Relaxed structures: Ta2O5

The amount of In in Ta2O5 was varied, by putting it in place of one Ta atom in cells of 28 and 14 atoms. In each cell the atoms and the lattice relaxed.

Ta2O5 (Pmmn), relaxed in r2SCAN0:
{"group": "Pmmn", "origin": 2, "cell": {"a": 3.816, "b": 12.954, "c": 3.849}, "sites": [["O", "2a", 0.25, 0.25, 0.0052], ["O", "4e", 0.25, 0.1015, 0.5083], ["O", "4e", 0.25, 0.5642, 0.997], ["Ta", "4e", 0.25, 0.1042, 0.0261]]}

In substituting for Ta in Ta2O5 (Pmmn), 12.5% In, spin-polarized, relaxed in PBEsol:
28
Lattice="-3.8661 0.0002 -3.8901 3.8661 0.0002 -3.8901 0 -13.1768 0.0007" pbc="T T T"
O 0 -11.322 -5.834
O 1.933 -8.451 -5.768
O 1.933 -4.525 -5.818
O 0 -1.969 -5.837
Ta -3.858 -11.263 -3.887
Ta -0.008 -11.263 -3.887
O -1.933 -10.933 -3.888
O 1.933 -10.811 -3.889
O 0.08 -9.196 -3.889
O 3.786 -9.196 -3.889
Ta 1.933 -8.554 -3.889
In -1.933 -8.462 -3.889
O 1.933 -6.555 -3.888
O -1.933 -6.391 -3.89
Ta 1.933 -4.673 -3.887
Ta -1.933 -4.597 -3.887
O 0.015 -4.106 -3.889
O 3.852 -4.106 -3.889
O -1.933 -2.354 -3.891
O 1.933 -2.418 -3.89
Ta 0.013 -1.909 -3.898
Ta 3.853 -1.909 -3.898
O 0.072 -0.031 -3.891
O 3.795 -0.031 -3.891
O 1.933 -8.452 -2.01
O 1.933 -4.524 -1.958
O 0 -11.323 -1.943
O 0 -1.969 -1.947

In substituting for Ta in Ta2O5 (Pmmn), 25% In, spin-polarized, relaxed in PBEsol:
14
Lattice="-3.8488 -0.1061 -0.0091 -0.0101 -0.0592 -3.8886 -0.3729 -13.3977 -0.2023" pbc="T T T"
O -3.74 -4.331 -3.856
O -1.865 -2.541 -3.881
Ta -3.805 -2.117 -3.893
O -1.795 -6.648 -3.838
Ta -1.806 -4.834 -3.837
O -0.439 -11.628 -2.205
O -2.997 -8.216 -2.097
O -1.785 -4.636 -1.9
O -3.788 -2.162 -1.947
Ta -0.42 -11.501 -0.275
O -2.362 -11.293 -0.259
O -0.494 -9.476 -0.26
In -2.399 -8.616 -0.151
O -0.007 -0.088 -0.023
